Relaxed structures: Ga4P

In Ga4P, every P atom was replaced by C, O or As. Each began in the structure of Ga4P, and the atoms and the lattice relaxed within its symmetry.

Ga4C (P-43m), unstable to distortion according to a learned potential, relaxed in LDA (CP2K):
{"group": "P-43m", "cell": {"a": 4.245}, "sites": [["C", "1a", 0, 0, 0], ["Ga", "4e", 0.2747, 0.2747, 0.2747]]}

Ga4As (P-43m), unstable to distortion according to a learned potential, relaxed in LDA (CP2K):
{"group": "P-43m", "cell": {"a": 4.686}, "sites": [["As", "1a", 0, 0, 0], ["Ga", "4e", 0.3032, 0.3032, 0.3032]]}

Ga4As (P-43m), held on the lattice of Ga4P, relaxed in rev-vdW-DF2 (VASP):
{"group": "P-43m", "cell": {"a": 4.693}, "sites": [["As", "1a", 0, 0, 0], ["Ga", "4e", 0.3029, 0.3029, 0.3029]]}

Ga4As (P-43m), held on the lattice of Ga4P, relaxed in LDA (CP2K):
{"group": "P-43m", "cell": {"a": 4.586}, "sites": [["As", "1a", 0, 0, 0], ["Ga", "4e", 0.3032, 0.3032, 0.3032]]}
